Relaxed structures: Pb3Ge3S2Se4

In Pb3Ge3S2Se4, every Ge atom was replaced by Mg or Zn. Each began in the structure of Pb3Ge3S2Se4, and the atoms and the lattice relaxed within its symmetry.

Pb3Ge3S2Se4 (P-3m1), unstable to distortion according to a learned potential, relaxed in r2SCAN (VASP):
{"group": "P-3m1", "cell": {"a": 4.108, "c": 20.372}, "sites": [["Ge", "1b", 0, 0, 0.5], ["Ge", "2d", "1/3", "2/3", 0.6544], ["Pb", "1a", 0, 0, 0], ["Pb", "2d", "1/3", "2/3", 0.1744], ["S", "2d", "1/3", "2/3", 0.9127], ["Se", "2c", 0, 0, 0.2693], ["Se", "2d", "1/3", "2/3", 0.4228]]}

Pb3Ge3S2Se4 (P-3m1), unstable to distortion according to a learned potential, relaxed in PBEsol (VASP):
{"group": "P-3m1", "cell": {"a": 4.057, "c": 20.145}, "sites": [["Ge", "1b", 0, 0, 0.5], ["Ge", "2d", "1/3", "2/3", 0.6541], ["Pb", "1a", 0, 0, 0], ["Pb", "2d", "1/3", "2/3", 0.1745], ["S", "2d", "1/3", "2/3", 0.9126], ["Se", "2c", 0, 0, 0.27], ["Se", "2d", "1/3", "2/3", 0.4231]]}

Pb3Ge3S2Se4 (P-3m1), unstable to distortion according to a learned potential, relaxed in LDA (SIESTA):
{"group": "P-3m1", "cell": {"a": 4.066, "c": 20.143}, "sites": [["Ge", "1b", 0, 0, 0.5], ["Ge", "2d", "1/3", "2/3", 0.6554], ["Pb", "1a", 0, 0, 0], ["Pb", "2d", "1/3", "2/3", 0.173], ["S", "2d", "1/3", "2/3", 0.9133], ["Se", "2c", 0, 0, 0.268], ["Se", "2d", "1/3", "2/3", 0.4224]]}

Pb3Mg3S2Se4 (P-3m1), relaxed in PBEsol (VASP):
{"group": "P-3m1", "cell": {"a": 4.023, "c": 20.042}, "sites": [["Mg", "1b", 0, 0, 0.5], ["Mg", "2d", "1/3", "2/3", 0.6531], ["Pb", "1a", 0, 0, 0], ["Pb", "2d", "1/3", "2/3", 0.1764], ["S", "2d", "1/3", "2/3", 0.9116], ["Se", "2c", 0, 0, 0.2737], ["Se", "2d", "1/3", "2/3", 0.4236]]}

Pb3Mg3S2Se4 (P-3m1), relaxed in LDA (SIESTA):
{"group": "P-3m1", "cell": {"a": 4.013, "c": 19.966}, "sites": [["Mg", "1b", 0, 0, 0.5], ["Mg", "2d", "1/3", "2/3", 0.6532], ["Pb", "1a", 0, 0, 0], ["Pb", "2d", "1/3", "2/3", 0.1764], ["S", "2d", "1/3", "2/3", 0.9117], ["Se", "2c", 0, 0, 0.2738], ["Se", "2d", "1/3", "2/3", 0.4236]]}

Pb3Zn3S2Se4 (P-3m1), unstable to distortion according to a learned potential, relaxed in PBEsol (VASP):
{"group": "P-3m1", "cell": {"a": 3.946, "c": 19.756}, "sites": [["Pb", "1a", 0, 0, 0], ["Pb", "2d", "1/3", "2/3", 0.1824], ["S", "2d", "1/3", "2/3", 0.9088], ["Se", "2c", 0, 0, 0.282], ["Se", "2d", "1/3", "2/3", 0.4257], ["Zn", "1b", 0, 0, 0.5], ["Zn", "2d", "1/3", "2/3", 0.6487]]}

Pb3Zn3S2Se4 (P-3m1), unstable to distortion according to a learned potential, relaxed in LDA (SIESTA):
{"group": "P-3m1", "cell": {"a": 3.93, "c": 19.699}, "sites": [["Pb", "1a", 0, 0, 0], ["Pb", "2d", "1/3", "2/3", 0.1826], ["S", "2d", "1/3", "2/3", 0.9086], ["Se", "2c", 0, 0, 0.2829], ["Se", "2d", "1/3", "2/3", 0.4261], ["Zn", "1b", 0, 0, 0.5], ["Zn", "2d", "1/3", "2/3", 0.6482]]}
